Relaxed structures: Cu5Al3

In Cu5Al3, one Cu atom in 15 (next to 2 Al and 10 Cu) was replaced by Mn, Fe or Zn. All runs used one cell of 24 atoms, in which the atoms and the lattice relaxed.

Cu5Al3 (C2/m), relaxed in PBEsol (VASP):
{"group": "C2/m", "cell": {"a": 10.906, "b": 2.775, "c": 8.647, "beta": 128.8}, "sites": [["Al", "2d", 0, 0.5, 0.5], ["Al", "4i", 0.1194, 0, 0.3512], ["Cu", "2a", 0, 0, 0], ["Cu", "4i", 0.1282, 0.5, 0.8784], ["Cu", "4i", 0.2468, 0, 0.7503]]}

Cu5Al3 (C2/m), relaxed in SCAN (VASP) (doubtful: it relaxed to a cell whose proportions differ from the given one's by over 8%):
{"group": "C2/m", "cell": {"a": 10.374, "b": 2.869, "c": 8.416, "beta": 126.16}, "sites": [["Al", "2c", 0, 0, 0.5], ["Al", "4i", 0.2262, 0, 0.3466], ["Cu", "2a", 0, 0, 0], ["Cu", "4i", 0.0051, 0.5, 0.7487], ["Cu", "4i", 0.2491, 0, 0.8754]]}

Mn substituting for Cu (next to 2 Al and 10 Cu) in Cu5Al3 (C2/m), 1 in 15, spin-polarized, relaxed in PBEsol (VASP):
{"group": "C2/m", "cell": {"a": 11.006, "b": 8.266, "c": 8.686, "beta": 128.77}, "sites": [["Al", "2d", 0, 0.5, 0.5], ["Al", "4h", 0, 0.1671, 0.5], ["Al", "4i", 0.124, 0, 0.3593], ["Al", "8j", 0.1163, 0.332, 0.3478], ["Cu", "4g", 0, 0.3331, 0], ["Cu", "4i", 0.1303, 0.5, 0.8793], ["Cu", "4i", 0.2469, 0, 0.7478], ["Cu", "8j", 0.1286, 0.1653, 0.8773], ["Cu", "8j", 0.246, 0.3329, 0.7488], ["Mn", "2a", 0, 0, 0]]}

Fe substituting for Cu (next to 2 Al and 10 Cu) in Cu5Al3 (C2/m), 1 in 15, spin-polarized, relaxed in PBEsol (VASP):
{"group": "C2/m", "cell": {"a": 11.065, "b": 8.235, "c": 8.638, "beta": 128.96}, "sites": [["Al", "2d", 0, 0.5, 0.5], ["Al", "4h", 0, 0.1668, 0.5], ["Al", "4i", 0.121, 0, 0.3519], ["Al", "8j", 0.1182, 0.3328, 0.3505], ["Cu", "4g", 0, 0.3316, 0], ["Cu", "4i", 0.1293, 0.5, 0.879], ["Cu", "4i", 0.247, 0, 0.7485], ["Cu", "8j", 0.1277, 0.1651, 0.878], ["Cu", "8j", 0.2466, 0.3328, 0.7502], ["Fe", "2a", 0, 0, 0]]}

Zn substituting for Cu (next to 2 Al and 10 Cu) in Cu5Al3 (C2/m), 1 in 15, relaxed in PBEsol (VASP) (doubtful):
{"group": "C2/m", "cell": {"a": 10.851, "b": 8.379, "c": 8.686, "beta": 128.64}, "sites": [["Al", "2c", 0, 0, 0.5], ["Al", "4h", 0, 0.3321, 0.5], ["Al", "4i", 0.2386, 0, 0.3605], ["Al", "8j", 0.2318, 0.3328, 0.3499], ["Cu", "4g", 0, 0.3349, 0], ["Cu", "4i", 0.003, 0.5, 0.7501], ["Cu", "4i", 0.2497, 0, 0.8779], ["Cu", "8j", 0.0018, 0.1659, 0.7489], ["Cu", "8j", 0.2484, 0.3333, 0.8771], ["Zn", "2a", 0, 0, 0]]}

Zn substituting for Cu (next to 2 Al and 10 Cu) in Cu5Al3 (C2/m), 1 in 15, relaxed in SCAN (VASP):
{"group": "C2/m", "cell": {"a": 10.442, "b": 8.592, "c": 8.47, "beta": 126.53}, "sites": [["Al", "2c", 0, 0, 0.5], ["Al", "4h", 0, 0.3319, 0.5], ["Al", "4i", 0.2345, 0, 0.3574], ["Al", "8j", 0.2276, 0.3328, 0.3459], ["Cu", "4g", 0, 0.3366, 0], ["Cu", "4i", 0.0034, 0.5, 0.7477], ["Cu", "4i", 0.2486, 0, 0.8748], ["Cu", "8j", 0.003, 0.1663, 0.7479], ["Cu", "8j", 0.2487, 0.3336, 0.8749], ["Zn", "2a", 0, 0, 0]]}
